Relaxed structures: SnGe4Si

In SnGe4Si, a fraction x of the Ge atoms was replaced by Pb. Every composition used one cell of 6 atoms with 4 of these sites, and the atoms and the lattice relaxed.

SnGe4Si (Cm), relaxed in PBEsol (GPAW):
{"group": "Cm", "cell": {"a": 13.553, "b": 4.082, "c": 5.79, "beta": 115.18}, "sites": [["Ge", "2a", 0.0021, 0.5, 0.2456], ["Ge", "2a", 0.1581, 0.5, 0.6695], ["Ge", "2a", 0.1625, 0, 0.9164], ["Ge", "2a", 0.3335, 0, 0.3092], ["Si", "2a", 0.0081, 0, 0.02], ["Sn", "2a", 0.3357, 0.5, 0.5893]]}

SnPbGe3Si (Cm), relaxed in PBEsol (GPAW):
{"group": "Cm", "cell": {"a": 14.051, "b": 4.21, "c": 6.016, "beta": 115.35}, "sites": [["Ge", "2a", 0.159, 0.5, 0.681], ["Ge", "2a", 0.3445, 0, 0.3523], ["Ge", "2a", 0.4994, 0, 0.7553], ["Pb", "2a", 0.1627, 0, 0.4076], ["Si", "2a", 0.4965, 0.5, 0.9695], ["Sn", "2a", 0.3379, 0.5, 0.0843]]}

SnPb2Ge2Si (Cm), relaxed in PBEsol (GPAW):
{"group": "Cm", "cell": {"a": 14.501, "b": 4.299, "c": 6.267, "beta": 115.18}, "sites": [["Ge", "2a", 0.0026, 0.5, 0.216], ["Ge", "2a", 0.1522, 0, 0.9233], ["Pb", "2a", 0.1557, 0.5, 0.6633], ["Pb", "2a", 0.3349, 0, 0.3082], ["Si", "2a", 0.0081, 0, 0.0186], ["Sn", "2a", 0.3465, 0.5, 0.6206]]}

SnPb3GeSi (Cm), relaxed in PBEsol (GPAW):
{"group": "Cm", "cell": {"a": 14.921, "b": 4.5, "c": 6.43, "beta": 115.19}, "sites": [["Ge", "2a", 0.1538, 0, 0.9206], ["Pb", "2a", 0.002, 0.5, 0.2189], ["Pb", "2a", 0.1668, 0.5, 0.6901], ["Pb", "2a", 0.3246, 0, 0.3165], ["Si", "2a", 0.0078, 0, 0.9897], ["Sn", "2a", 0.345, 0.5, 0.6141]]}

SnPb4Si (Cm), relaxed in PBEsol (GPAW):
{"group": "Cm", "cell": {"a": 15.473, "b": 4.607, "c": 6.65, "beta": 115.44}, "sites": [["Pb", "2a", 0.1541, 0, 0.3848], ["Pb", "2a", 0.1685, 0.5, 0.6769], ["Pb", "2a", 0.3348, 0, 0.3298], ["Pb", "2a", 0.4994, 0, 0.7807], ["Si", "2a", 0.4965, 0.5, 0.9987], ["Sn", "2a", 0.3468, 0.5, 0.079]]}
